Cubic LiTaPtZn from first principles

The starting structure is a calculated one from the Open Quantum Materials Database.

How was it computed?
The geometry is from r2SCAN (VASP, 520 eV cutoff) under symmetry constraints. Single-point runs followed with the hybrid HSE06 (Quantum ESPRESSO).

Computing times, on virtual CPUs of a shared Intel Xeon server
Method | k-points | One run
r2SCAN (VASP) | 8×8×8 | not given
rSCAN (GPAW) | 8×8×8 | 60 s on 2 CPUs
mTASK (VASP) | 8×8×8 | not given
HSE06 (Quantum ESPRESSO) | 5×5×5 | not given
HSE12s (VASP) | 4×4×4 | not given
RPA@r2SCAN (VASP) | n/a | not given
One run is the wall time to compute the 4-atom cell from scratch, at fixed geometry with those k-points, plus any analysis of its bands, orbitals and charges, which differs between methods. Semilocal runs correct the energies, forces and stresses of HSE12s (VASP) for a coarse k-mesh, and a single run's time leaves them out. The RPA's time for a cell covers about twenty starts of its program, on the primitive cell and several k-meshes, which count as one run.

The HSE06 k-mesh misses a band edge, which was reached by a step of 0.54 eV along the r2SCAN bands. Spin-orbit coupling is left out of the gap, though the crystal holds Pt. A mobility here is the drift mobility that phonons alone allow, with no impurities, defects or alloy disorder; a Hall mobility can be 0.6 to 2 times that. It is from the Boltzmann equation at the r2SCAN geometry, with bands fitted to a separate HSE06 run and spin–orbit coupling added. The phonons and couplings are PBEsol's, as the program for them takes no meta-GGA. The phonons are adjusted to match the speeds of sound and zone-centre vibrations of r2SCAN (VASP), and PBEsol's permittivity is lowered by a rule tuned to measured ones. In tests with r2SCAN the mobility was 0.7 to 1.2 times the highest measured one for the purest crystals (Si, Ge, GaAs and InP). Across 33 crystals this ratio was typically 1.3, as it was with PBEsol, and between 0.8 and 5 in four cases out of five. A change of under about 10% can be numerical.

What does the calculation predict?
Band gap (eV): r2SCAN gives 1.10, HSE06 gives 1.20
Formation energy (eV/atom): r2SCAN gives −0.504
Volume per atom (Å³): r2SCAN gives 14.46
Hole mobility at 300 K (mean over directions), in cm²/(V s): r2SCAN gives 357

In r2SCAN the gap is indirect; the valence edge is mainly Pt d, Pt p and Zn p; the conduction edge is mainly Ta d.

What is known of its stability?
At 0 K, r2SCAN finds no imaginary vibration at the zone centre. The RPA's numerical error is about 5 meV per atom in a crystal with a clear gap and 15 in one without, or at times three times that, so it doesn't resolve smaller differences. In RPA@r2SCAN (VASP), at the r2SCAN geometry, this crystal's formation energy from the elements is −0.459 eV/atom.

Where are the atoms?
The crystal is cubic (F-43m). Its primitive cell in JSON:
{"lattice_angstrom": [[0.0, 3.0695, 3.0695], [3.0695, 0.0, 3.0695], [3.0695, 3.0695, 0.0]], "species": ["Li", "Zn", "Ta", "Pt"], "fractional": [[0.0, 0.0, 0.0], [0.25, 0.25, 0.25], [0.75, 0.75, 0.75], [0.5, 0.5, 0.5]]}